Relaxed structures: MgPd

In MgPd, every Pd atom was replaced by Sc, Rh or Au. Each began in the structure of MgPd, and the atoms and the lattice relaxed within its symmetry.

MgPd (Pm-3m), relaxed in optB88-vdW (CP2K):
{"group": "Pm-3m", "cell": {"a": 3.195}, "sites": [["Mg", "1a", 0, 0, 0], ["Pd", "1b", 0.5, 0.5, 0.5]]}

MgSc (Pm-3m), relaxed in optB88-vdW (CP2K):
{"group": "Pm-3m", "cell": {"a": 3.593}, "sites": [["Mg", "1a", 0, 0, 0], ["Sc", "1b", 0.5, 0.5, 0.5]]}

MgAu (Pm-3m), relaxed in optB88-vdW (CP2K):
{"group": "Pm-3m", "cell": {"a": 3.3}, "sites": [["Au", "1b", 0.5, 0.5, 0.5], ["Mg", "1a", 0, 0, 0]]}

MgAu (Pm-3m), held on the lattice of MgPd, relaxed in PBEsol (our DFT code):
{"group": "Pm-3m", "cell": {"a": 3.145}, "sites": [["Au", "1b", 0.5, 0.5, 0.5], ["Mg", "1a", 0, 0, 0]]}

MgAu (Pm-3m), held on the lattice of MgPd, relaxed in PBE (GPAW):
{"group": "Pm-3m", "cell": {"a": 3.188}, "sites": [["Au", "1b", 0.5, 0.5, 0.5], ["Mg", "1a", 0, 0, 0]]}

MgAu (Pm-3m), held on the lattice of MgPd, relaxed in r2SCAN (our DFT code):
{"group": "Pm-3m", "cell": {"a": 3.157}, "sites": [["Au", "1b", 0.5, 0.5, 0.5], ["Mg", "1a", 0, 0, 0]]}

MgAu (Pm-3m), held on the lattice of MgPd, relaxed in optB88-vdW (CP2K):
{"group": "Pm-3m", "cell": {"a": 3.195}, "sites": [["Au", "1b", 0.5, 0.5, 0.5], ["Mg", "1a", 0, 0, 0]]}
